Relaxed structures: BaIn2

In BaIn2, every In atom was replaced by Sn, Hg or Tl. Each began in the structure of BaIn2, and the atoms and the lattice relaxed within its symmetry.

BaIn2 (Imma), relaxed in PBEsol (our DFT code):
{"group": "Imma", "cell": {"a": 5.212, "b": 8.465, "c": 8.476}, "sites": [["Ba", "4e", 0, 0.25, 0.9515], ["In", "8h", 0, 0.0677, 0.3388]]}

BaIn2 (Imma), relaxed in LDA (SIESTA):
{"group": "Imma", "cell": {"a": 5.162, "b": 8.372, "c": 8.368}, "sites": [["Ba", "4e", 0, 0.25, 0.95], ["In", "8h", 0, 0.0678, 0.3388]]}

BaSn2 (Imma), relaxed in PBEsol (our DFT code):
{"group": "Imma", "cell": {"a": 4.988, "b": 7.875, "c": 9.888}, "sites": [["Ba", "4e", 0, 0.25, 0.0608], ["Sn", "8h", 0, 0.0595, 0.6652]]}

BaSn2 (Imma), relaxed in r2SCAN (our DFT code):
{"group": "Imma", "cell": {"a": 4.988, "b": 7.979, "c": 10.307}, "sites": [["Ba", "4e", 0, 0.25, 0.0589], ["Sn", "8h", 0, 0.0618, 0.6698]]}

BaSn2 (Imma), relaxed in HSE06 (our DFT code):
{"group": "Imma", "cell": {"a": 5.0, "b": 7.981, "c": 10.189}, "sites": [["Ba", "4e", 0, 0.25, 0.0601], ["Sn", "8h", 0, 0.0624, 0.6683]]}

BaSn2 (Imma), relaxed in LDA (SIESTA):
{"group": "Imma", "cell": {"a": 4.94, "b": 7.824, "c": 9.846}, "sites": [["Ba", "4e", 0, 0.25, 0.0615], ["Sn", "8h", 0, 0.0582, 0.6633]]}

BaHg2 (Imma), relaxed in r2SCAN (our DFT code):
{"group": "Imma", "cell": {"a": 5.171, "b": 8.209, "c": 8.973}, "sites": [["Ba", "4e", 0, 0.25, 0.982], ["Hg", "8h", 0, 0.0247, 0.3335]]}

BaTl2 (Imma), relaxed in PBEsol (our DFT code):
{"group": "Imma", "cell": {"a": 5.344, "b": 8.447, "c": 8.754}, "sites": [["Ba", "4e", 0, 0.25, 0.9583], ["Tl", "8h", 0, 0.0628, 0.3371]]}

BaTl2 (Imma), relaxed in r2SCAN (our DFT code):
{"group": "Imma", "cell": {"a": 5.403, "b": 8.577, "c": 8.889}, "sites": [["Ba", "4e", 0, 0.25, 0.9591], ["Tl", "8h", 0, 0.0635, 0.3375]]}

BaTl2 (Imma), relaxed in HSE06 (our DFT code):
{"group": "Imma", "cell": {"a": 5.394, "b": 8.61, "c": 8.911}, "sites": [["Ba", "4e", 0, 0.25, 0.9584], ["Tl", "8h", 0, 0.0641, 0.3376]]}

BaTl2 (Imma), relaxed in LDA (SIESTA):
{"group": "Imma", "cell": {"a": 5.293, "b": 8.327, "c": 8.678}, "sites": [["Ba", "4e", 0, 0.25, 0.9571], ["Tl", "8h", 0, 0.0621, 0.3371]]}

BaHg2 (Imma), held on the lattice of BaIn2, relaxed in PBEsol (our DFT code):
{"group": "Imma", "cell": {"a": 5.212, "b": 8.465, "c": 8.476}, "sites": [["Ba", "4e", 0, 0.25, 0.9644], ["Hg", "8h", 0, 0.0539, 0.3339]]}

BaHg2 (Imma), held on the lattice of BaIn2, relaxed in HSE06 (our DFT code):
{"group": "Imma", "cell": {"a": 5.27, "b": 8.608, "c": 8.619}, "sites": [["Ba", "4e", 0, 0.25, 0.9764], ["Hg", "8h", 0, 0.0342, 0.3322]]}
